Relaxed structures: CaIr2GaSi

The outermost plane of Ca on both faces of a (100) film of CaIr2GaSi was replaced by Sr, La or Eu. The film has 20 atoms in its cell. They relaxed, at the in-plane lattice that an earlier step gave it.

A (100) film of CaIr2GaSi, about 8 Å thick (on the ordered crystal's own axes), relaxed in PBEsol:
20
Lattice="4.1 0 0 0 10.1277 0 0 0 19.15" pbc="T T F"
Ga 2.05 4.88 6.434
Si 0 1.225 6.461
Ir 0 3.553 6.482
Ca 0 7.757 6.556
Ir 2.05 0.147 6.682
Ir 2.05 6.487 8.425
Ga 0 4.964 8.532
Si 2.05 8.855 8.543
Ca 2.05 2.532 8.57
Ir 0 10.116 8.592
Ir 2.05 0.012 10.558
Si 0 1.273 10.607
Ga 2.05 5.164 10.618
Ca 0 7.595 10.58
Ir 0 3.64 10.725
Ir 0 9.98 12.468
Ca 2.05 2.37 12.594
Ga 0 5.248 12.716
Ir 2.05 6.575 12.668
Si 2.05 8.903 12.689

A (100) film of CaIr2GaSi, about 8 Å thick (on the ordered crystal's own axes), relaxed in r2SCAN:
20
Lattice="4.1 0 0 0 10.1277 0 0 0 19.15" pbc="T T F"
Si 0 1.227 6.438
Ir 0 3.56 6.446
Ga 2.05 4.896 6.415
Ca 0 7.751 6.512
Ir 2.05 0.155 6.658
Ir 2.05 6.489 8.425
Ga 0 4.96 8.518
Si 2.05 8.867 8.529
Ca 2.05 2.537 8.562
Ir 0 10.12 8.584
Ir 2.05 0.008 10.566
Si 0 1.261 10.621
Ga 2.05 5.168 10.632
Ca 0 7.591 10.588
Ir 0 3.639 10.725
Ir 0 9.973 12.492
Ca 2.05 2.377 12.638
Ga 0 5.232 12.735
Ir 2.05 6.567 12.704
Si 2.05 8.9 12.712

A (100) film of CaIr2GaSi, about 8 Å thick (on the ordered crystal's own axes), with Sr for the outermost Ca, relaxed in PBEsol:
20
Lattice="4.1 0 0 0 10.1277 0 0 0 19.283" pbc="T T F"
Sr 0 7.77 6.383
Si 0 1.246 6.533
Ga 2.05 4.88 6.495
Ir 0 3.568 6.555
Ir 2.05 0.183 6.752
Ir 2.05 6.49 8.498
Ga 0 4.981 8.603
Si 2.05 8.861 8.596
Ca 2.05 2.543 8.658
Ir 0 10.125 8.662
Ir 2.05 0.003 10.621
Ca 0 7.584 10.625
Si 0 1.267 10.687
Ga 2.05 5.147 10.68
Ir 0 3.638 10.785
Ir 0 9.945 12.531
Ir 2.05 6.559 12.728
Si 2.05 8.882 12.75
Ga 0 5.247 12.788
Sr 2.05 2.358 12.9

A (100) film of CaIr2GaSi, about 8 Å thick (on the ordered crystal's own axes), with Sr for the outermost Ca, relaxed in r2SCAN:
20
Lattice="4.1 0 0 0 10.1277 0 0 0 19.283" pbc="T T F"
Sr 0 7.77 6.325
Si 0 1.251 6.511
Ir 0 3.578 6.522
Ga 2.05 4.897 6.476
Ir 2.05 0.195 6.729
Ir 2.05 6.492 8.497
Ga 0 4.979 8.592
Si 2.05 8.875 8.582
Ir 0 0.002 8.654
Ca 2.05 2.548 8.652
Ca 0 7.579 10.631
Ir 2.05 10.125 10.629
Si 0 1.253 10.701
Ga 2.05 5.148 10.691
Ir 0 3.635 10.786
Ir 0 9.932 12.554
Ga 0 5.231 12.807
Ir 2.05 6.55 12.761
Si 2.05 8.876 12.772
Sr 2.05 2.358 12.958

A (100) film of CaIr2GaSi, about 8 Å thick (on the ordered crystal's own axes), with La for the outermost Ca, relaxed in PBEsol:
20
Lattice="4.1 0 0 0 10.1277 0 0 0 19.283" pbc="T T F"
Ga 2.05 4.816 6.44
Si 0 1.154 6.472
Ir 0 3.488 6.562
La 0 7.767 6.577
Ir 2.05 0.069 6.725
Ir 2.05 6.495 8.417
Ca 2.05 2.517 8.625
Ga 0 4.923 8.613
Si 2.05 8.845 8.645
Ir 0 10.095 8.649
Ir 2.05 0.033 10.634
Si 0 1.283 10.638
Ga 2.05 5.205 10.67
Ca 0 7.61 10.658
Ir 0 3.633 10.866
Ir 0 10.058 12.558
La 2.05 2.361 12.706
Ir 2.05 6.639 12.721
Ga 0 5.311 12.843
Si 2.05 8.973 12.811

A (100) film of CaIr2GaSi, about 8 Å thick (on the ordered crystal's own axes), with La for the outermost Ca, relaxed in r2SCAN:
20
Lattice="4.1 0 0 0 10.1277 0 0 0 19.283" pbc="T T F"
Ga 2.05 4.832 6.42
Si 0 1.165 6.451
Ir 0 3.502 6.523
La 0 7.767 6.521
Ir 2.05 0.094 6.704
Ir 2.05 6.501 8.42
Ca 2.05 2.524 8.624
Ga 0 4.926 8.598
Si 2.05 8.862 8.625
Ir 0 10.103 8.642
Ir 2.05 0.025 10.641
Si 0 1.266 10.658
Ga 2.05 5.202 10.685
Ca 0 7.604 10.659
Ir 0 3.627 10.863
Ir 0 10.034 12.579
La 2.05 2.36 12.762
Ir 2.05 6.626 12.76
Si 2.05 8.963 12.832
Ga 0 5.296 12.863

A (100) film of CaIr2GaSi, about 8 Å thick (on the ordered crystal's own axes), with Eu for the outermost Ca, spin-polarized, relaxed in PBEsol:
20
Lattice="4.1 0 0 0 10.1277 0 0 0 19.283" pbc="T T F"
Si 0 1.2 6.515
Ir 0 3.531 6.546
Ga 2.05 4.86 6.472
Eu 0 7.746 6.561
Ir 2.05 0.115 6.742
Ir 2.05 6.482 8.477
Ca 2.05 2.529 8.63
Ga 0 4.949 8.594
Si 2.05 8.847 8.622
Ir 0 10.108 8.658
Ir 2.05 0.02 10.625
Si 0 1.28 10.661
Ga 2.05 5.178 10.689
Ca 0 7.599 10.653
Ir 0 3.645 10.806
Ir 0 10.013 12.541
Eu 2.05 2.382 12.722
Ir 2.05 6.596 12.737
Ga 0 5.268 12.811
Si 2.05 8.927 12.768

A (100) film of CaIr2GaSi, about 8 Å thick (on the ordered crystal's own axes), with Eu for the outermost Ca, spin-polarized, relaxed in r2SCAN:
20
Lattice="4.1 0 0 0 10.1277 0 0 0 19.283" pbc="T T F"
Si 0 1.219 6.499
Ir 0 3.552 6.517
Ga 2.05 4.882 6.458
Eu 0 7.751 6.466
Ir 2.05 0.145 6.72
Ir 2.05 6.489 8.482
Ca 2.05 2.537 8.632
Ga 0 4.958 8.585
Si 2.05 8.866 8.599
Ir 0 10.119 8.651
Ir 2.05 0.009 10.632
Si 0 1.262 10.684
Ga 2.05 5.169 10.698
Ca 0 7.59 10.651
Ir 0 3.639 10.801
Ir 0 9.983 12.563
Eu 2.05 2.377 12.817
Ga 0 5.246 12.825
Ir 2.05 6.576 12.766
Si 2.05 8.909 12.784
